Relaxed structures: Y3Co4As4

In Y3Co4As4, every Co atom was replaced by Pd or Au. Each began in the structure of Y3Co4As4, and the atoms and the lattice relaxed within its symmetry.

Y3Co4As4 (Immm), relaxed in HSE06:
{"group": "Immm", "cell": {"a": 3.837, "b": 3.972, "c": 23.753}, "sites": [["As", "4i", 0, 0, 0.4449], ["As", "4j", 0, 0.5, 0.3067], ["Co", "4i", 0, 0, 0.2497], ["Co", "4j", 0, 0.5, 0.4031], ["Y", "2a", 0, 0, 0], ["Y", "4j", 0, 0.5, 0.1488]]}

Y3Pd4As4 (Immm), relaxed in PBEsol:
{"group": "Immm", "cell": {"a": 3.944, "b": 4.213, "c": 25.043}, "sites": [["As", "4i", 0, 0, 0.45], ["As", "4j", 0, 0.5, 0.3104], ["Pd", "4i", 0, 0, 0.2549], ["Pd", "4j", 0, 0.5, 0.4066], ["Y", "2a", 0, 0, 0], ["Y", "4j", 0, 0.5, 0.1503]]}

Y3Pd4As4 (Immm), relaxed in HSE06:
{"group": "Immm", "cell": {"a": 3.991, "b": 4.244, "c": 25.13}, "sites": [["As", "4i", 0, 0, 0.4503], ["As", "4j", 0, 0.5, 0.3108], ["Pd", "4i", 0, 0, 0.2557], ["Pd", "4j", 0, 0.5, 0.4073], ["Y", "2a", 0, 0, 0], ["Y", "4j", 0, 0.5, 0.1517]]}

Y3Au4As4 (Immm), unstable to distortion according to a learned potential, relaxed in PBEsol:
{"group": "Immm", "cell": {"a": 3.794, "b": 4.051, "c": 29.583}, "sites": [["As", "4i", 0, 0, 0.4547], ["As", "4j", 0, 0.5, 0.3198], ["Au", "4i", 0, 0, 0.2629], ["Au", "4j", 0, 0.5, 0.4056], ["Y", "2a", 0, 0, 0], ["Y", "4j", 0, 0.5, 0.1495]]}

Y3Au4As4 (Immm), unstable to distortion according to a learned potential, relaxed in HSE06:
{"group": "Immm", "cell": {"a": 3.865, "b": 4.043, "c": 30.171}, "sites": [["As", "4i", 0, 0, 0.4552], ["As", "4j", 0, 0.5, 0.3212], ["Au", "4i", 0, 0, 0.2631], ["Au", "4j", 0, 0.5, 0.4059], ["Y", "2a", 0, 0, 0], ["Y", "4j", 0, 0.5, 0.15]]}

Y3Pd4As4 (Immm), held on the lattice of Y3Co4As4, relaxed in r2SCAN:
{"group": "Immm", "cell": {"a": 3.864, "b": 3.974, "c": 23.942}, "sites": [["As", "4i", 0, 0, 0.4515], ["As", "4j", 0, 0.5, 0.3108], ["Pd", "4i", 0, 0, 0.2529], ["Pd", "4j", 0, 0.5, 0.4063], ["Y", "2a", 0, 0, 0], ["Y", "4j", 0, 0.5, 0.1479]]}

Y3Pd4As4 (Immm), held on the lattice of Y3Co4As4, relaxed in PBEsol:
{"group": "Immm", "cell": {"a": 3.817, "b": 3.958, "c": 23.765}, "sites": [["As", "4i", 0, 0, 0.4513], ["As", "4j", 0, 0.5, 0.3108], ["Pd", "4i", 0, 0, 0.2528], ["Pd", "4j", 0, 0.5, 0.4063], ["Y", "2a", 0, 0, 0], ["Y", "4j", 0, 0.5, 0.1478]]}

Y3Pd4As4 (Immm), held on the lattice of Y3Co4As4, relaxed in HSE06:
{"group": "Immm", "cell": {"a": 3.837, "b": 3.972, "c": 23.76}, "sites": [["As", "4i", 0, 0, 0.4513], ["As", "4j", 0, 0.5, 0.3108], ["Pd", "4i", 0, 0, 0.2531], ["Pd", "4j", 0, 0.5, 0.4066], ["Y", "2a", 0, 0, 0], ["Y", "4j", 0, 0.5, 0.1483]]}
